Pb6Si3C (R3m)

This crystal was modelled from Ge6Si3C (R3m; itself made from Ge by substitution) by replacing Ge by Pb.

We optimised the atoms and lattice with plane-wave r2SCAN in VASP, keeping the symmetry. For comparison we relaxed it with PBEsol (Quantum ESPRESSO) and the machine-learned potential PET-MAD-S 1.6.

Computing times, on virtual CPUs of a shared Intel Xeon server
Method | k-points | One run
r2SCAN (VASP) | 9×9×9 | not given
PBEsol (Quantum ESPRESSO) | 9×9×9 | 8.7 min on 16 CPUs
rMS-RPBEl (VASP) | 9×9×9 | not given
TPSS (VASP) | 9×9×9 | not given
PET-MAD-S 1.6 | n/a | under 1 s on 1 CPU
One run is the wall time to compute the 10-atom cell from scratch, at fixed geometry with those k-points, plus any analysis of its bands, orbitals and charges, which differs between methods.

A machine-learned potential finds that this structure, once disturbed, distorts and gains at least 15 meV per atom. The formation energy's elemental references include diamond-cubic C. The density of states is a broadened average over interpolated bands, and can be 20% or more from the value at the Fermi level itself.

The crystal is trigonal (R3m). Its primitive cell in fractional coordinates:
a, b, c = 4.336, 4.336, 18.536 Å; α, β, γ = 96.72°, 96.72°, 60°
C 0.9958 0.9958 0.9875
Si 0.6017 0.6017 0.8052
Si 0.2028 0.2028 0.6085
Si 0.8039 0.8039 0.4116
Pb 0.6514 0.6514 0.9543
Pb 0.2519 0.2519 0.7558
Pb 0.853 0.853 0.5589
Pb 0.4538 0.4538 0.3615
Pb 0.399 0.399 0.1969
Pb 0.0366 0.0366 0.1098

At 0 K, PET-MAD-S 1.6 finds a vibration that is very soft or unstable. In r2SCAN it is unstable against its elements.

Method | Formation energy (eV/atom) | Volume per atom (Å³) | Bulk modulus (GPa) | Density of states at E_F (states/eV per atom)
r2SCAN | 0.665 | 29.91 | n/a | 0.22
PBEsol | 0.734 | 29.39 | n/a | 0.26
PET-MAD-S 1.6 | 0.692 | 30.08 | 45 | n/a

It has no band gap in r2SCAN.